Relaxed structures: Hf2TiMoC4

Films of Hf2TiMoC4 with (010) faces were cut to different thicknesses. Each has the bulk's composition, and bare surfaces. Indices refer to the conventional cell of the ordered crystal (C2/m). On the hexagonal axes of the simpler crystal in which Ti and Mo aren't told apart, (010) is of the type {11-20}. The in-plane lattice was held at the bulk's, and all atoms relaxed.

The (010) surface of Hf2TiMoC4 (C2/m), 4.7 Å film, relaxed in PBEsol (Quantum ESPRESSO):
24
Lattice="5.4534 0.0002 0 -1.8356 10.2901 0 0 0 16.1524" pbc="T T F"
C 1.788 1.206 6.547
C 0.116 4.022 6.456
C 3.502 6.268 6.456
C 1.83 9.084 6.547
Hf 3.579 2.572 6.555
Hf 0.039 7.718 6.555
Ti 0 0 6.702
Mo 1.809 5.145 6.756
Mo 2.727 0 8.076
C 4.489 1.283 8.076
Hf 0.868 2.562 8.076
C 2.757 3.864 8.076
Ti -0.918 5.145 8.076
C 0.861 6.426 8.076
Hf 2.75 7.729 8.076
C -0.871 9.008 8.076
Mo 1.809 5.145 9.396
Ti 0 0 9.451
C 1.788 1.206 9.606
Hf 3.579 2.572 9.597
Hf 0.039 7.718 9.597
C 1.83 9.084 9.606
C 0.116 4.022 9.697
C 3.502 6.268 9.697

The (010) surface of Hf2TiMoC4 (C2/m), 6.3 Å film, relaxed in PBEsol (Quantum ESPRESSO):
32
Lattice="5.4534 0.0002 0 -1.8356 10.2901 0 0 0 17.7285" pbc="T T F"
C 1.798 1.217 6.511
Hf 3.616 2.611 6.548
C 0.121 4.045 6.539
C 3.497 6.246 6.539
Hf 0.002 7.679 6.548
C 1.82 9.073 6.511
Ti 0 0 6.697
Mo 1.809 5.145 6.918
Mo 2.727 0 7.825
C 4.522 1.256 7.966
Hf 0.893 2.558 8.027
Ti -0.918 5.145 8.028
Hf 2.725 7.732 8.027
C -0.904 9.034 7.966
C 2.767 3.866 8.089
C 0.851 6.424 8.089
C 1.769 1.279 9.64
C 1.849 9.011 9.64
Ti 0 0 9.701
Hf 3.643 2.587 9.701
Hf -0.025 7.703 9.701
C 0.013 3.889 9.763
C 3.605 6.401 9.763
Mo 1.809 5.145 9.903
Mo 2.727 0 10.81
Ti -0.918 5.145 11.031
C 4.415 1.101 11.189
Hf 0.919 2.534 11.18
C 2.738 3.928 11.218
C 0.88 6.363 11.218
Hf 2.699 7.756 11.18
C -0.797 9.19 11.189

The (010) surface of Hf2TiMoC4 (C2/m), 7.9 Å film, relaxed in PBEsol (Quantum ESPRESSO):
40
Lattice="5.4534 0.0002 0 -1.8356 10.2901 0 0 0 19.3047" pbc="T T F"
C 1.8 1.207 6.537
C 0.129 4.032 6.484
C 3.489 6.259 6.484
C 1.818 9.084 6.537
Hf 3.616 2.627 6.558
Hf 0.002 7.663 6.558
Ti 0 0 6.699
Mo 1.809 5.145 6.846
Mo 2.727 0 7.861
C 4.52 1.253 7.986
C -0.902 9.037 7.986
Hf 0.89 2.555 8.056
C 2.749 3.882 8.075
Ti -0.918 5.145 8.092
C 0.869 6.408 8.075
Hf 2.728 7.735 8.056
Ti 0 0 9.652
C 1.791 1.226 9.652
Hf 3.629 2.528 9.652
C -0.019 3.925 9.652
Mo 1.809 5.145 9.652
C 3.637 6.366 9.652
Hf -0.011 7.763 9.652
C 1.826 9.065 9.652
Hf 0.89 2.555 11.249
C 2.749 3.882 11.23
Ti -0.918 5.145 11.213
C 0.869 6.408 11.23
Hf 2.728 7.735 11.249
C 4.52 1.253 11.319
C -0.902 9.037 11.319
Mo 2.727 0 11.444
Mo 1.809 5.145 12.458
Ti 0 0 12.606
Hf 3.616 2.627 12.746
Hf 0.002 7.663 12.746
C 1.8 1.207 12.768
C 0.129 4.032 12.821
C 3.489 6.259 12.821
C 1.818 9.084 12.768
